Relaxed structures: Zr2CuAl5

In Zr2CuAl5, one Zr atom in 8 was replaced by Hf or Ta. All runs used one cell of 32 atoms, in which the atoms and the lattice relaxed.

Zr2CuAl5 (Pbam), relaxed in r2SCAN:
{"group": "Pbam", "cell": {"a": 5.721, "b": 11.391, "c": 4.065}, "sites": [["Al", "2d", 0, 0.5, 0.5], ["Al", "4g", 0.2321, 0.1181, 0], ["Al", "4h", 0.0063, 0.7569, 0.5], ["Cu", "2b", 0, 0, 0.5], ["Zr", "4g", 0.2357, 0.3705, 0]]}

Zr2CuAl5 (Pbam), relaxed in PBEsol:
{"group": "Pbam", "cell": {"a": 5.694, "b": 11.337, "c": 4.048}, "sites": [["Al", "2d", 0, 0.5, 0.5], ["Al", "4g", 0.2307, 0.1175, 0], ["Al", "4h", 0.0072, 0.7572, 0.5], ["Cu", "2b", 0, 0, 0.5], ["Zr", "4g", 0.2346, 0.3702, 0]]}

Zr2CuAl5 (Pbam), relaxed in r2SCAN+SOC:
{"group": "Pbam", "cell": {"a": 5.721, "b": 11.39, "c": 4.065}, "sites": [["Al", "2d", 0, 0.5, 0.5], ["Al", "4g", 0.2321, 0.1181, 0], ["Al", "4h", 0.0062, 0.7569, 0.5], ["Cu", "2b", 0, 0, 0.5], ["Zr", "4g", 0.2357, 0.3705, 0]]}

Zr2CuAl5 (Pbam), relaxed in HSE06:
{"group": "Pbam", "cell": {"a": 5.727, "b": 11.404, "c": 4.071}, "sites": [["Al", "2d", 0, 0.5, 0.5], ["Al", "4g", 0.2314, 0.118, 0], ["Al", "4h", 0.0075, 0.7565, 0.5], ["Cu", "2b", 0, 0, 0.5], ["Zr", "4g", 0.2345, 0.37, 0]]}

Hf substituting for Zr in Zr2CuAl5 (Pbam), 1 in 8, relaxed in r2SCAN:
32
Lattice="-5.7162 0.0002 -4.0605 5.7162 -0.0002 -4.0605 0.0005 -11.3818 0" pbc="T T T"
Cu 0.001 -11.379 -6.092
Al -0.033 -8.609 -6.096
Al 2.82 -8.454 -6.096
Cu -2.869 -5.702 -6.075
Al 0.004 -5.695 -6.095
Al -2.823 -2.925 -6.09
Al 0.036 -2.768 -6.092
Al -4.387 -10.029 -4.061
Al 1.328 -10.035 -4.061
Zr -1.507 -9.906 -4.061
Zr 4.204 -9.905 -4.061
Hf -4.368 -7.164 -4.061
Zr 1.35 -7.164 -4.061
Al -1.536 -7.033 -4.061
Al 4.193 -7.036 -4.061
Al -4.184 -4.354 -4.061
Al 1.532 -4.347 -4.061
Zr -1.343 -4.217 -4.061
Zr 4.367 -4.22 -4.061
Zr -4.205 -1.474 -4.061
Zr 1.511 -1.474 -4.061
Al -1.326 -1.344 -4.061
Al 4.389 -1.344 -4.061
Cu 0.001 -11.379 -2.029
Al -0.033 -8.609 -2.025
Al 2.82 -8.454 -2.025
Cu -2.869 -5.702 -2.046
Al 0.004 -5.695 -2.026
Al -2.823 -2.925 -2.031
Al 0.036 -2.768 -2.029
Al -2.858 0.001 -2.031
Al 2.858 0.001 -2.03

Hf substituting for Zr in Zr2CuAl5 (Pbam), 1 in 8, relaxed in PBEsol:
32
Lattice="-5.6903 0.0004 -4.0446 5.6903 -0.0004 -4.0446 0.0008 -11.3299 0" pbc="T T T"
Cu 0.002 -11.327 -6.068
Al -0.038 -8.575 -6.071
Al 2.803 -8.413 -6.071
Cu -2.855 -5.675 -6.053
Al 0.003 -5.668 -6.071
Al -2.805 -2.916 -6.066
Al 0.041 -2.751 -6.068
Al -4.375 -9.991 -4.045
Al 1.314 -9.996 -4.045
Zr -1.506 -9.858 -4.045
Zr 4.179 -9.857 -4.045
Hf -4.354 -7.134 -4.045
Zr 1.337 -7.135 -4.045
Al -1.536 -6.995 -4.045
Al 4.164 -6.997 -4.045
Al -4.157 -4.339 -4.045
Al 1.533 -4.334 -4.045
Zr -1.331 -4.194 -4.045
Zr 4.353 -4.197 -4.045
Zr -4.18 -1.47 -4.045
Zr 1.51 -1.47 -4.045
Al -1.312 -1.331 -4.045
Al 4.377 -1.332 -4.045
Cu 0.002 -11.327 -2.021
Al -0.038 -8.575 -2.018
Al 2.803 -8.413 -2.018
Cu -2.855 -5.675 -2.036
Al 0.003 -5.668 -2.019
Al -2.805 -2.916 -2.023
Al 0.041 -2.751 -2.021
Al -2.845 0.001 -2.023
Al 2.845 0 -2.022

Hf substituting for Zr in Zr2CuAl5 (Pbam), 1 in 8, relaxed in r2SCAN+SOC:
32
Lattice="-5.7153 0.0002 -4.0608 5.7153 -0.0002 -4.0608 0.0004 -11.3794 0" pbc="T T T"
Cu 0.002 -11.377 -6.093
Al -0.032 -8.607 -6.096
Al 2.82 -8.452 -6.097
Cu -2.87 -5.701 -6.075
Al 0.005 -5.694 -6.096
Al -2.823 -2.925 -6.09
Al 0.036 -2.768 -6.092
Al -4.386 -10.027 -4.061
Al 1.328 -10.033 -4.061
Zr -1.506 -9.904 -4.061
Zr 4.204 -9.903 -4.061
Hf -4.367 -7.163 -4.061
Zr 1.35 -7.162 -4.061
Al -1.536 -7.032 -4.061
Al 4.193 -7.035 -4.061
Al -4.183 -4.354 -4.061
Al 1.531 -4.346 -4.061
Zr -1.343 -4.216 -4.061
Zr 4.365 -4.219 -4.061
Zr -4.205 -1.473 -4.061
Zr 1.51 -1.473 -4.061
Al -1.326 -1.344 -4.061
Al 4.388 -1.344 -4.061
Cu 0.002 -11.377 -2.029
Al -0.032 -8.607 -2.025
Al 2.82 -8.452 -2.025
Cu -2.87 -5.701 -2.047
Al 0.005 -5.694 -2.026
Al -2.823 -2.925 -2.031
Al 0.036 -2.768 -2.029
Al -2.857 0.001 -2.031
Al 2.858 0.001 -2.03

Hf substituting for Zr in Zr2CuAl5 (Pbam), 1 in 8, relaxed in HSE06:
32
Lattice="-5.7238 0.0007 -4.0683 5.7238 -0.0007 -4.0683 0.0013 -11.3978 0" pbc="T T T"
Cu 0.002 -11.396 -6.104
Al -0.04 -8.619 -6.105
Al 2.819 -8.473 -6.105
Cu -2.87 -5.707 -6.09
Al 0.002 -5.701 -6.105
Al -2.819 -2.924 -6.102
Al 0.043 -2.776 -6.103
Al 1.327 -10.051 -4.068
Al -4.397 -10.048 -4.068
Zr -1.516 -9.915 -4.068
Zr 4.204 -9.914 -4.068
Hf -4.38 -7.179 -4.068
Zr 1.345 -7.18 -4.068
Al -1.538 -7.043 -4.068
Al 4.192 -7.044 -4.068
Al -4.186 -4.357 -4.068
Al 1.538 -4.354 -4.068
Zr -1.339 -4.217 -4.068
Zr 4.38 -4.219 -4.068
Zr -4.204 -1.481 -4.068
Zr 1.52 -1.482 -4.068
Al -1.324 -1.345 -4.068
Al 4.399 -1.345 -4.068
Cu 0.002 -11.396 -2.033
Al -0.04 -8.619 -2.031
Al 2.819 -8.473 -2.031
Cu -2.87 -5.707 -2.046
Al 0.002 -5.701 -2.032
Al -2.819 -2.924 -2.035
Al 0.043 -2.776 -2.034
Al -2.862 0 -2.035
Al 2.862 0 -2.034

Ta substituting for Zr in Zr2CuAl5 (Pbam), 1 in 8, relaxed in r2SCAN:
32
Lattice="-5.6984 -0.006 -4.0438 5.6984 0.006 -4.0438 -0.012 -11.3534 0" pbc="T T T"
Cu -0.009 -11.334 -6.072
Al 2.831 -11.344 -6.067
Al -0.043 -8.572 -6.082
Al 2.789 -8.41 -6.087
Al 0.019 -5.696 -6.087
Al -2.815 -2.924 -6.065
Al 0.038 -2.765 -6.067
Cu -2.863 -5.705 -6.043
Al -4.387 -9.993 -4.044
Al 1.309 -10.007 -4.044
Zr -1.512 -9.873 -4.044
Zr 4.171 -9.868 -4.044
Ta -4.381 -7.174 -4.044
Zr 1.336 -7.144 -4.044
Al -1.571 -7.008 -4.044
Al 4.188 -7.019 -4.044
Al -4.161 -4.393 -4.044
Al 1.525 -4.333 -4.044
Zr -1.327 -4.209 -4.044
Zr 4.347 -4.215 -4.044
Zr -4.196 -1.48 -4.044
Zr 1.504 -1.469 -4.044
Al -1.322 -1.338 -4.044
Al 4.371 -1.337 -4.044
Cu -0.009 -11.334 -2.015
Al 2.831 -11.344 -2.02
Al -0.043 -8.572 -2.006
Al 2.789 -8.41 -2.001
Cu -2.863 -5.705 -2.045
Al 0.019 -5.696 -2.001
Al -2.815 -2.924 -2.023
Al 0.038 -2.765 -2.021

Ta substituting for Zr in Zr2CuAl5 (Pbam), 1 in 8, relaxed in PBEsol:
32
Lattice="-5.6744 -0.0056 -4.0279 5.6744 0.0056 -4.0279 -0.0112 -11.3037 0" pbc="T T T"
Al -0.048 -8.541 -6.056
Al 2.774 -8.372 -6.061
Al 0.017 -5.669 -6.061
Cu -0.01 -11.285 -6.048
Al 2.821 -11.295 -6.043
Cu -2.85 -5.678 -6.021
Al -2.798 -2.915 -6.04
Al 0.043 -2.748 -6.043
Al -4.377 -9.959 -4.028
Al 1.297 -9.97 -4.028
Zr -1.512 -9.827 -4.028
Zr 4.148 -9.822 -4.028
Ta -4.368 -7.146 -4.028
Zr 1.325 -7.116 -4.028
Al -1.569 -6.971 -4.028
Al 4.16 -6.981 -4.028
Al -4.136 -4.376 -4.028
Al 1.527 -4.321 -4.028
Zr -1.315 -4.186 -4.028
Zr 4.335 -4.192 -4.028
Zr -4.172 -1.477 -4.028
Zr 1.504 -1.466 -4.028
Al -1.308 -1.325 -4.028
Al 4.361 -1.324 -4.028
Cu -0.01 -11.285 -2.007
Al 2.821 -11.295 -2.012
Al -0.048 -8.541 -1.999
Al 2.774 -8.372 -1.995
Cu -2.85 -5.678 -2.035
Al 0.017 -5.669 -1.995
Al -2.798 -2.915 -2.016
Al 0.043 -2.748 -2.013

Ta substituting for Zr in Zr2CuAl5 (Pbam), 1 in 8, relaxed in r2SCAN+SOC:
32
Lattice="-5.6981 -0.006 -4.0435 5.6981 0.006 -4.0435 -0.0121 -11.3531 0" pbc="T T T"
Cu -0.009 -11.333 -6.072
Al 2.831 -11.344 -6.067
Al -0.043 -8.571 -6.082
Al 2.79 -8.41 -6.087
Al 0.019 -5.696 -6.087
Al -2.815 -2.924 -6.064
Al 0.038 -2.766 -6.066
Cu -2.863 -5.705 -6.042
Al -4.387 -9.992 -4.044
Al 1.31 -10.006 -4.044
Zr -1.512 -9.873 -4.044
Zr 4.171 -9.868 -4.044
Ta -4.38 -7.174 -4.044
Zr 1.336 -7.143 -4.044
Al -1.571 -7.009 -4.044
Al 4.188 -7.019 -4.044
Al -4.162 -4.393 -4.044
Al 1.524 -4.333 -4.044
Zr -1.328 -4.209 -4.044
Zr 4.346 -4.215 -4.044
Zr -4.196 -1.48 -4.044
Zr 1.503 -1.468 -4.044
Al -1.323 -1.338 -4.044
Al 4.37 -1.337 -4.044
Cu -0.009 -11.333 -2.015
Al 2.831 -11.344 -2.02
Al -0.043 -8.571 -2.005
Al 2.79 -8.41 -2
Cu -2.863 -5.705 -2.045
Al 0.019 -5.696 -2.001
Al -2.815 -2.924 -2.023
Al 0.038 -2.766 -2.021

Ta substituting for Zr in Zr2CuAl5 (Pbam), 1 in 8, relaxed in HSE06:
32
Lattice="-5.7041 -0.006 -4.0514 5.7041 0.006 -4.0514 -0.012 -11.3648 0" pbc="T T T"
Al 2.835 -11.356 -6.078
Cu -0.01 -11.346 -6.083
Al -0.05 -8.578 -6.093
Al 2.786 -8.425 -6.098
Cu -2.865 -5.709 -6.057
Al 0.018 -5.701 -6.097
Al -2.811 -2.921 -6.077
Al 0.044 -2.772 -6.077
Al -4.396 -10.006 -4.051
Al 1.307 -10.02 -4.051
Zr -1.521 -9.877 -4.051
Zr 4.169 -9.872 -4.051
Ta -4.39 -7.185 -4.051
Zr 1.331 -7.157 -4.051
Al -1.574 -7.016 -4.051
Al 4.187 -7.023 -4.051
Al -4.163 -4.395 -4.051
Al 1.529 -4.338 -4.051
Zr -1.324 -4.208 -4.051
Zr 4.357 -4.214 -4.051
Zr -4.194 -1.488 -4.051
Zr 1.512 -1.475 -4.051
Al -1.32 -1.338 -4.051
Al 4.378 -1.338 -4.051
Al 2.835 -11.356 -2.024
Cu -0.01 -11.346 -2.019
Al -0.05 -8.578 -2.009
Al 2.786 -8.425 -2.005
Cu -2.865 -5.709 -2.046
Al 0.018 -5.701 -2.005
Al -2.811 -2.921 -2.026
Al 0.044 -2.772 -2.026
